Relaxed structures: Li3PO4

One point defect at a time was put into Li3PO4: Li vacancy (site 1 of 2); Li interstitial. The perfect cell has 32 atoms. Its lattice was held, and the atoms relaxed.

Li3PO4 (Pmn21), relaxed in PBE+D3(BJ) (SIESTA):
{"group": "Pmn2_1", "cell": {"a": 6.093, "b": 5.225, "c": 4.857}, "sites": [["Li", "2a", 0, 0.1588, 0.5101], ["Li", "4b", 0.2467, 0.3267, 0.0086], ["O", "2a", 0, 0.1095, 0.1049], ["O", "2a", 0, 0.8192, 0.6785], ["O", "4b", 0.2115, 0.6836, 0.1086], ["P", "2a", 0, 0.8248, 0.0012]]}

A neutral Li vacancy (site 1 of 2) in Li3PO4 (Pmn21), 32-atom cell, spin-polarized, relaxed in PBE (VASP):
31
Lattice="0 5.2747 -4.8979 0 -5.2747 -4.8979 -6.1482 0 -4.8979" pbc="T T T"
O -4.439 -1.642 -11.748
O -3.092 0.535 -11.73
Li -4.649 3.565 -9.771
Li -4.64 -1.723 -9.718
Li -3.076 0.816 -9.747
O 0 -0.53 -9.294
O -4.87 1.642 -9.277
O -4.859 -3.617 -9.247
O -1.289 1.658 -9.247
O -3.07 -0.959 -8.886
Li -1.533 -3.606 -7.321
Li -4.593 -3.511 -7.316
P -3.02 -0.94 -7.332
Li 0 -0.785 -7.251
Li -4.616 1.669 -7.321
Li -1.555 1.763 -7.316
P -3.128 4.334 -7.332
O -1.709 -1.642 -6.85
O -3.056 0.535 -6.832
O -4.193 -1.75 -6.74
O -1.955 3.524 -6.74
O 0 1.05 -6.486
P 0 -4.324 -4.882
P 0 0.944 -4.932
Li -1.5 3.565 -4.873
Li -1.508 -1.723 -4.82
Li -3.072 0.816 -4.849
O 0 -0.565 -4.591
O -1.278 1.642 -4.379
O -3.078 -0.959 -3.988
O 0 1.041 -1.521

A neutral Li vacancy (site 1 of 2) in Li3PO4 (Pmn21), 32-atom cell, spin-polarized, relaxed in PBE+D3(BJ) (SIESTA):
31
Lattice="0 5.2251 -4.857 0 -5.2251 -4.857 -6.0928 0 -4.857" pbc="T T T"
O -4.398 -1.665 -11.625
O -3.094 0.563 -11.63
Li -3.053 0.829 -9.67
Li -4.627 3.538 -9.69
Li -4.59 -1.705 -9.629
O -4.797 -3.572 -9.195
O -4.805 1.652 -9.189
O -1.296 1.653 -9.195
O 0 -0.551 -9.147
O -3.026 -0.947 -8.838
Li -4.562 -3.466 -7.276
P -2.992 -0.925 -7.273
Li -1.531 1.759 -7.276
P -3.1 4.3 -7.273
Li -1.526 -3.589 -7.249
Li 0 -0.793 -7.165
Li -4.567 1.636 -7.249
O -1.694 -1.665 -6.768
O -2.999 0.563 -6.773
O -4.208 -1.707 -6.698
O -1.885 3.518 -6.698
O 0 1.041 -6.449
P 0 0.94 -4.883
P 0 -4.311 -4.85
Li -1.503 -1.705 -4.772
Li -3.04 0.829 -4.813
Li -1.466 3.538 -4.833
O 0 -0.572 -4.518
O -1.288 1.652 -4.332
O -3.067 -0.947 -3.981
O 0 0.924 -1.543

A neutral Li interstitial in Li3PO4 (Pmn21), 32-atom cell, relaxed in PBE (VASP):
33
Lattice="0 5.2747 -4.8979 0 -5.2747 -4.8979 -6.1482 0 -4.8979" pbc="T T T"
O -6.095 0.85 -11.367
Li -4.603 -1.801 -9.801
P -6.032 0.871 -9.81
Li -4.737 3.586 -9.586
O -4.963 -3.649 -9.32
O -4.71 1.599 -9.318
O -1.417 1.599 -9.318
O -6.027 -0.585 -9.243
O -0.1 -0.585 -9.243
Li -3.063 0.57 -9.005
O -3.063 -1.273 -8.791
Li -4.69 -3.653 -7.452
Li -1.437 -3.653 -7.452
P -3.063 4.353 -7.364
Li -6.108 -0.904 -7.266
Li -0.019 -0.904 -7.266
P -3.063 -1.119 -7.241
Li -4.618 1.702 -7.226
Li -1.509 1.702 -7.226
O -3.063 -4.679 -6.956
O -3.063 0.426 -6.929
O -4.353 3.62 -6.854
O -1.774 3.62 -6.854
O -4.329 -1.834 -6.648
O -1.798 -1.834 -6.648
Li -3.063 -3.189 -5.712
P -0.095 -4.403 -4.912
Li -3.063 0.793 -4.854
Li -1.524 3.473 -4.903
Li -1.39 -1.688 -4.688
O -1.164 1.625 -4.422
O -3.063 -0.982 -4.037
O -0.032 0.85 -1.571

A neutral Li interstitial in Li3PO4 (Pmn21), 32-atom cell, relaxed in PBE+D3(BJ) (SIESTA):
33
Lattice="0 5.2251 -4.857 0 -5.2251 -4.857 -6.0928 0 -4.857" pbc="T T T"
O -3.036 0.571 -11.599
O -6.06 0.846 -11.289
Li -4.573 -1.845 -9.737
P -5.964 0.871 -9.725
Li -3.036 0.379 -9.449
Li -4.746 3.602 -9.442
O -4.627 1.618 -9.258
O -1.444 1.618 -9.258
O -4.909 -3.629 -9.189
O -5.901 -0.592 -9.144
O -0.171 -0.592 -9.144
O -3.036 -1.312 -8.741
Li -4.611 -3.601 -7.332
Li -1.461 -3.601 -7.332
Li -4.544 1.639 -7.251
Li -1.528 1.639 -7.251
P -3.036 4.287 -7.266
P -3.036 -1.061 -7.191
Li -6.012 -0.916 -7.182
Li -0.06 -0.916 -7.182
O -3.036 0.472 -6.847
O -4.357 3.529 -6.82
O -1.715 3.529 -6.82
O -4.31 -1.779 -6.564
O -1.762 -1.779 -6.564
Li -3.036 -2.916 -5.491
P -0.108 -4.354 -4.868
Li -1.498 3.38 -4.88
Li -3.036 0.814 -4.833
Li -1.326 -1.623 -4.585
O -1.163 1.596 -4.332
O -3.036 -0.942 -4.002
O -0.012 0.846 -1.575
